Pr4Ni7Si6 (Im-3m)

The starting structure is that of Tb4Ir7Ge6 (Im-3m), with Tb replaced by Pr, Ir replaced by Ni, and Ge replaced by Si.

Method
VASP relaxed the atoms and the lattice in PBE, with PBE PAW potentials (Si, Ni_pv, Pr_3), a 520 eV cutoff, Gaussian smearing of 0.1 eV and 5×5×5 k-points along the computed cell's own vectors. The spins are collinear and spin–orbit coupling is left out, so no moment has an orbital part. An atom's moment is the part within a sphere round it, so the atoms' moments needn't add up to the cell's.

Computing times, on virtual CPUs of a shared Intel Xeon server
Method | k-points | Work | Runs | Total CPU time
PBE (VASP) | 5×5×5 | 1 cell of 17 atoms, relaxed | 4 | 1.9 h
A total includes any relaxation, mostly from another method's geometry, and further runs for band edges, spin states, other properties or references, whose cells and meshes can differ.

A machine-learned potential finds that the relaxed structure, once disturbed, distorts and gains about 26 meV per atom or more. The 4f electrons of Pr are frozen in the core, as in Pr³⁺, so no computed moment includes theirs. By Hund's rules the free ion has 3.2 μB, from spin and orbit together, and a crystal's field can lower that. The PBE formation energy is against the pure elements, each relaxed by the same method, and has no fitted corrections. In a test on known compounds, such values lay typically 0.05 eV per atom from measured enthalpies, and over 0.18 in one case of ten. It doesn't show whether the crystal is stable against other compounds.

Structure
The crystal is cubic, Im-3m (No. 229), with a = 8.329 Å. These and the sites are of the conventional cell, and the computed one has 17 atoms.

Element | Site | Position | Spin moment in PBE, without the 4f electrons of Pr (μB)
Si | 12e | 0, 0, 0.3468 | 0.00
Ni | 12d | 0, 1/4, 1/2 | 0.00
Ni | 2a | 0, 0, 0 | 0.00
Pr | 8c | 1/4, 1/4, 1/4 | 0.00

Results
Net spin moment of the 17-atom cell, without the 4f electrons of Pr: PBE gives 0.00 μB
Formation energy: PBE gives −0.555 eV/atom
Volume: PBE gives 16.99 Å³ per atom

In PBE the state given has no atom with a moment of 0.1 μB or more, and no gap or one of under 0.1 eV. Its spins started with sizes of 1.5 μB on Ni. The crystal was first relaxed from a start with parallel spins, and two other patterns of signs were then tried at that geometry. Both ended with much the same moments as the first. An order that wasn't tried may lie lower. The relaxation kept the symmetry of the atoms and their starting spins. Any distortions of under 0.02 Å were then averaged out.